Relaxed structures: PtSn4

Films of PtSn4 with (001) faces were cut to different thicknesses. Each has the bulk's composition, and bare surfaces. The in-plane lattice was held at the bulk's, and all atoms relaxed.

The (001) surface of PtSn4 (Ccce), 6.4 Å film, relaxed in LDA (VASP):
10
Lattice="6.4825 0 0 -3.1364 5.5521 0 0 0 18.2972" pbc="T T F"
Sn 0.19 2.313 6.644
Sn 3.156 3.239 6.644
Pt 0 0 7.824
Sn 4.155 1.142 8.433
Sn -0.809 4.41 8.433
Sn 0.759 1.634 9.864
Sn 2.587 3.918 9.864
Pt -1.568 2.776 10.474
Sn 4.724 0.463 11.653
Sn -1.378 5.089 11.653

The (001) surface of PtSn4 (Ccce), 9.6 Å film, relaxed in LDA (VASP):
15
Lattice="6.4825 0 0 -3.1364 5.5521 0 0 0 21.4824" pbc="T T F"
Sn 0.17 2.282 6.529
Sn 3.176 3.27 6.529
Pt 0 0 7.812
Sn 4.151 1.215 8.48
Sn -0.805 4.337 8.48
Sn 0.702 1.705 9.741
Sn 2.644 3.847 9.741
Pt -1.568 2.776 10.741
Sn 4.659 0.279 11.741
Sn -1.313 5.273 11.741
Sn 0.163 2.624 13.002
Sn 3.183 2.928 13.002
Pt 0 0 13.67
Sn 4.44 1.033 14.954
Sn -1.094 4.52 14.954

The (001) surface of PtSn4 (Ccce), 12.7 Å film, relaxed in LDA (VASP):
20
Lattice="6.4825 0 0 -3.1364 5.5521 0 0 0 24.6677" pbc="T T F"
Sn 0.189 2.278 6.558
Sn 3.157 3.274 6.558
Pt 0 0 7.826
Sn 4.167 1.218 8.518
Sn -0.821 4.334 8.518
Sn 0.708 1.718 9.731
Sn 2.638 3.835 9.731
Pt -1.568 2.776 10.788
Sn 4.701 0.22 11.766
Sn -1.355 5.332 11.766
Sn 0.213 2.556 12.902
Sn 3.133 2.996 12.902
Pt 0 0 13.88
Sn 4.206 1.059 14.937
Sn -0.86 4.494 14.937
Sn 0.748 1.558 16.149
Sn 2.599 3.994 16.149
Pt -1.568 2.776 16.841
Sn 4.726 0.498 18.11
Sn -1.38 5.054 18.11
